Relaxed structures: Ba2ZnReO6

In Ba2ZnReO6, one Ba atom in 8 was replaced by Sr, La or Pb. All runs used one cell of 40 atoms, in which the atoms and the lattice relaxed.

Ba2ZnReO6 (Fm-3m), spin-polarized, relaxed in r2SCAN:
{"group": "Fm-3m", "cell": {"a": 8.1}, "sites": [["Ba", "8c", 0.25, 0.25, 0.25], ["O", "24e", 0, 0, 0.2624], ["Re", "4b", 0, 0, 0.5], ["Zn", "4a", 0, 0, 0]]}

Ba2ZnReO6 (Fm-3m), spin-polarized, relaxed in PBEsol:
{"group": "Fm-3m", "cell": {"a": 8.051}, "sites": [["Ba", "8c", 0.25, 0.25, 0.25], ["O", "24e", 0, 0, 0.2615], ["Re", "4b", 0, 0, 0.5], ["Zn", "4a", 0, 0, 0]]}

Ba2ZnReO6 (Fm-3m), spin-polarized, relaxed in r2SCAN+rVV10:
{"group": "Fm-3m", "cell": {"a": 8.069}, "sites": [["Ba", "8c", 0.25, 0.25, 0.25], ["O", "24e", 0, 0, 0.2618], ["Re", "4b", 0, 0, 0.5], ["Zn", "4a", 0, 0, 0]]}

Sr substituting for Ba in Ba2ZnReO6 (Fm-3m), 1 in 8, spin-polarized, relaxed in r2SCAN:
{"group": "P-43m", "cell": {"a": 8.078}, "sites": [["Ba", "1b", 0.5, 0.5, 0.5], ["Ba", "3c", 0, 0.5, 0.5], ["Ba", "3d", 0, 0, 0.5], ["O", "12i", 0.0108, 0.2471, 0.7529], ["O", "12i", 0.249, 0.249, 0.5131], ["Re", "4e", 0.2483, 0.2483, 0.7517], ["Sr", "1a", 0, 0, 0], ["Zn", "4e", 0.2495, 0.2495, 0.2495]]}

Sr substituting for Ba in Ba2ZnReO6 (Fm-3m), 1 in 8, spin-polarized, relaxed in PBEsol:
{"group": "P-43m", "cell": {"a": 8.031}, "sites": [["Ba", "1b", 0.5, 0.5, 0.5], ["Ba", "3c", 0, 0.5, 0.5], ["Ba", "3d", 0, 0, 0.5], ["O", "12i", 0.0101, 0.2473, 0.7527], ["O", "12i", 0.2491, 0.2491, 0.5122], ["Re", "4e", 0.2484, 0.2484, 0.7516], ["Sr", "1a", 0, 0, 0], ["Zn", "4e", 0.2498, 0.2498, 0.2498]]}

Sr substituting for Ba in Ba2ZnReO6 (Fm-3m), 1 in 8, spin-polarized, relaxed in r2SCAN+rVV10:
{"group": "P-43m", "cell": {"a": 8.047}, "sites": [["Ba", "1b", 0.5, 0.5, 0.5], ["Ba", "3c", 0, 0.5, 0.5], ["Ba", "3d", 0, 0, 0.5], ["O", "12i", 0.0103, 0.247, 0.753], ["O", "12i", 0.249, 0.249, 0.5125], ["Re", "4e", 0.2482, 0.2482, 0.7518], ["Sr", "1a", 0, 0, 0], ["Zn", "4e", 0.2497, 0.2497, 0.2497]]}

La substituting for Ba in Ba2ZnReO6 (Fm-3m), 1 in 8, spin-polarized, relaxed in r2SCAN:
{"group": "P-43m", "cell": {"a": 8.077}, "sites": [["Ba", "1b", 0.5, 0.5, 0.5], ["Ba", "3c", 0, 0.5, 0.5], ["Ba", "3d", 0, 0, 0.5], ["La", "1a", 0, 0, 0], ["O", "12i", 0.0087, 0.2419, 0.7581], ["O", "12i", 0.2482, 0.2482, 0.5129], ["Re", "4e", 0.248, 0.248, 0.752], ["Zn", "4e", 0.2508, 0.2508, 0.2508]]}

La substituting for Ba in Ba2ZnReO6 (Fm-3m), 1 in 8, spin-polarized, relaxed in PBEsol:
{"group": "P-43m", "cell": {"a": 8.027}, "sites": [["Ba", "1b", 0.5, 0.5, 0.5], ["Ba", "3c", 0, 0.5, 0.5], ["Ba", "3d", 0, 0, 0.5], ["La", "1a", 0, 0, 0], ["O", "12i", 0.0079, 0.2418, 0.7582], ["O", "12i", 0.248, 0.248, 0.5121], ["Re", "4e", 0.2478, 0.2478, 0.7522], ["Zn", "4e", 0.2513, 0.2513, 0.2513]]}

La substituting for Ba in Ba2ZnReO6 (Fm-3m), 1 in 8, spin-polarized, relaxed in r2SCAN+rVV10:
{"group": "P-43m", "cell": {"a": 8.046}, "sites": [["Ba", "1b", 0.5, 0.5, 0.5], ["Ba", "3c", 0, 0.5, 0.5], ["Ba", "3d", 0, 0, 0.5], ["La", "1a", 0, 0, 0], ["O", "12i", 0.0082, 0.2419, 0.7581], ["O", "12i", 0.2482, 0.2482, 0.5123], ["Re", "4e", 0.248, 0.248, 0.752], ["Zn", "4e", 0.251, 0.251, 0.251]]}

Pb substituting for Ba in Ba2ZnReO6 (Fm-3m), 1 in 8, spin-polarized, relaxed in r2SCAN:
{"group": "P-43m", "cell": {"a": 8.085}, "sites": [["Ba", "1b", 0.5, 0.5, 0.5], ["Ba", "3c", 0, 0.5, 0.5], ["Ba", "3d", 0, 0, 0.5], ["O", "12i", 0.0117, 0.2482, 0.7518], ["O", "12i", 0.2497, 0.2497, 0.5125], ["Pb", "1a", 0, 0, 0], ["Re", "4e", 0.2491, 0.2491, 0.7509], ["Zn", "4e", 0.249, 0.249, 0.249]]}

Pb substituting for Ba in Ba2ZnReO6 (Fm-3m), 1 in 8, spin-polarized, relaxed in PBEsol:
{"group": "P-43m", "cell": {"a": 8.039}, "sites": [["Ba", "1b", 0.5, 0.5, 0.5], ["Ba", "3c", 0, 0.5, 0.5], ["Ba", "3d", 0, 0, 0.5], ["O", "12i", 0.0111, 0.2486, 0.7514], ["O", "12i", 0.2498, 0.2498, 0.5115], ["Pb", "1a", 0, 0, 0], ["Re", "4e", 0.2494, 0.2494, 0.7506], ["Zn", "4e", 0.2491, 0.2491, 0.2491]]}

Pb substituting for Ba in Ba2ZnReO6 (Fm-3m), 1 in 8, spin-polarized, relaxed in r2SCAN+rVV10:
{"group": "P-43m", "cell": {"a": 8.053}, "sites": [["Ba", "1b", 0.5, 0.5, 0.5], ["Ba", "3c", 0, 0.5, 0.5], ["Ba", "3d", 0, 0, 0.5], ["O", "12i", 0.0112, 0.2482, 0.7518], ["O", "12i", 0.2497, 0.2497, 0.512], ["Pb", "1a", 0, 0, 0], ["Re", "4e", 0.2491, 0.2491, 0.7509], ["Zn", "4e", 0.2492, 0.2492, 0.2492]]}
